Relaxed structures: Y2AgO4

Hydrostatic pressure was applied to Y2AgO4. The atoms and the lattice relaxed at each pressure.

Y2AgO4 (I4/mmm), at 4 GPa, relaxed in PBEsol (VASP):
{"group": "I4/mmm", "cell": {"a": 3.972, "c": 11.251}, "sites": [["Ag", "2b", 0, 0, 0.5], ["O", "4c", 0, 0.5, 0], ["O", "4d", 0, 0.5, 0.25], ["Y", "4e", 0, 0, 0.1545]]}

Y2AgO4 (I4/mmm), at 8 GPa, relaxed in PBEsol (VASP):
{"group": "I4/mmm", "cell": {"a": 3.95, "c": 11.104}, "sites": [["Ag", "2b", 0, 0, 0.5], ["O", "4c", 0, 0.5, 0], ["O", "4d", 0, 0.5, 0.25], ["Y", "4e", 0, 0, 0.1539]]}

Y2AgO4 (I4/mmm), at 16 GPa, relaxed in PBEsol (VASP):
{"group": "I4/mmm", "cell": {"a": 3.912, "c": 10.851}, "sites": [["Ag", "2b", 0, 0, 0.5], ["O", "4c", 0, 0.5, 0], ["O", "4d", 0, 0.5, 0.25], ["Y", "4e", 0, 0, 0.1531]]}
